Relaxed structures: Sc3Ni2Cu3

In Sc3Ni2Cu3, a fraction x of the Ni atoms was replaced by Pt. Every composition used one cell of 16 atoms with 4 of these sites, and the atoms and the lattice relaxed.

Sc3Ni2Cu3 (P-62m), relaxed in r2SCAN (VASP):
{"group": "P-62m", "cell": {"a": 6.472, "c": 3.431}, "sites": [["Cu", "3g", 0, 0.7713, 0.5], ["Ni", "2d", "1/3", "2/3", 0.5], ["Sc", "3f", 0, 0.3996, 0]]}

Sc3Ni2Cu3 (P-62m), relaxed in PBEsol (VASP):
{"group": "P-62m", "cell": {"a": 6.43, "c": 3.393}, "sites": [["Cu", "3g", 0, 0.7709, 0.5], ["Ni", "2d", "1/3", "2/3", 0.5], ["Sc", "3f", 0, 0.4004, 0]]}

Sc6Ni3PtCu6 (P-6), relaxed in PBEsol (VASP):
{"group": "P-6", "cell": {"a": 6.482, "c": 6.86}, "sites": [["Cu", "3j", 0.008, 0.2281, 0], ["Cu", "3k", 0.2315, 0.0021, 0.5], ["Ni", "1c", "1/3", "2/3", 0], ["Ni", "1d", "1/3", "2/3", 0.5], ["Ni", "1f", "2/3", "1/3", 0.5], ["Pt", "1e", "2/3", "1/3", 0], ["Sc", "6l", 0.0059, 0.6065, 0.2556]]}

Sc3NiPtCu3 (P-62c), relaxed in PBEsol (VASP):
{"group": "P-62c", "cell": {"a": 6.507, "c": 6.996}, "sites": [["Cu", "6h", 0.0097, 0.2303, 0.25], ["Ni", "2c", "1/3", "2/3", 0.25], ["Pt", "2d", "1/3", "2/3", 0.75], ["Sc", "6g", 0, 0.61, 0]]}

Sc6NiPt3Cu6 (P-6), relaxed in PBEsol (VASP):
{"group": "P-6", "cell": {"a": 6.552, "c": 7.041}, "sites": [["Cu", "3j", 0.4477, 0.1124, 0], ["Cu", "3k", 0.4368, 0.1109, 0.5], ["Ni", "1b", 0, 0, 0.5], ["Pt", "1a", 0, 0, 0], ["Pt", "1c", "1/3", "2/3", 0], ["Pt", "1d", "1/3", "2/3", 0.5], ["Sc", "6l", 0.0518, 0.7237, 0.2549]]}

Sc3Pt2Cu3 (P-62m), relaxed in r2SCAN (VASP):
{"group": "P-62m", "cell": {"a": 6.622, "c": 3.603}, "sites": [["Cu", "3g", 0, 0.2197, 0.5], ["Pt", "2d", "1/3", "2/3", 0.5], ["Sc", "3f", 0, 0.6159, 0]]}

Sc3Pt2Cu3 (P-62m), relaxed in PBEsol (VASP):
{"group": "P-62m", "cell": {"a": 6.574, "c": 3.568}, "sites": [["Cu", "3g", 0, 0.7794, 0.5], ["Pt", "2d", "1/3", "2/3", 0.5], ["Sc", "3f", 0, 0.3831, 0]]}
